Relaxed structures: Sn3Ge7

The amount of Sb in Sn3Ge7 was varied, by putting it in place of one Sn atom (next to 2 Ge and 2 Sn) in cells of 30 and 20 atoms. In each cell the atoms and the lattice relaxed.

Sb substituting for Sn (next to 2 Ge and 2 Sn) in Sn3Ge7 (Cm), 11.1% Sb, relaxed in PBE (GPAW):
30
Lattice="-7.0618 -6.4043 0.008 -7.0618 6.4043 0.008 5.1462 0 -9.1745" pbc="T T T"
Sn -1.994 -6.355 -9.01
Sn -1.998 -2.135 -9.028
Sn -1.994 2.086 -9.01
Sn 0.806 -2.135 -8.658
Sn -6.241 -0.013 -8.664
Sn 0.821 2.148 -8.672
Ge -5.658 -2.135 -7.167
Ge 1.383 0.003 -7.181
Ge -5.679 2.132 -7.173
Ge -3.204 -2.135 -6.641
Ge -10.294 -0.012 -6.622
Ge -3.232 2.147 -6.63
Ge -2.522 -4.274 -5.427
Ge -2.522 0.005 -5.427
Ge -2.531 4.27 -5.407
Ge -7.052 -2.135 -5.07
Ge 0.005 0.023 -5.07
Ge -7.057 2.111 -5.062
Ge -6.36 4.27 -3.874
Ge -6.358 -4.255 -3.835
Ge -6.358 -0.015 -3.835
Ge -3.884 -4.283 -3.297
Ge -3.884 0.013 -3.297
Ge -3.898 4.27 -3.271
Ge -3.365 -2.135 -2.005
Ge -10.404 0 -1.996
Ge -3.342 2.134 -2.004
Sn -7.78 -4.256 -1.57
Sn -7.78 -0.014 -1.57
Sb -7.766 4.27 -1.539

Sb substituting for Sn (next to 2 Ge and 2 Sn) in Sn3Ge7 (Cm), 16.7% Sb, relaxed in PBE (GPAW):
20
Lattice="-7.0774 2.1366 0.012 0.0072 8.5702 0.0205 -1.9235 -2.1662 -9.1567" pbc="T T T"
Sn -1.993 2.063 -8.99
Sn -1.993 6.45 -8.977
Sn -6.263 -0.031 -8.659
Sn -6.254 4.277 -8.616
Ge -5.697 2.107 -7.157
Ge -5.677 6.42 -7.133
Ge -3.243 2.137 -6.613
Ge -3.229 6.403 -6.596
Ge -2.531 -0.015 -5.427
Ge -2.528 4.266 -5.401
Ge -7.075 2.141 -5.045
Ge -7.076 6.397 -5.036
Ge -6.362 4.274 -3.831
Ge -6.36 8.545 -3.846
Ge -3.893 4.266 -3.275
Ge -3.885 8.568 -3.262
Ge -3.354 2.133 -2.009
Ge -3.363 6.413 -1.986
Sn -0.729 2.14 -1.593
Sb -0.697 6.426 -1.526
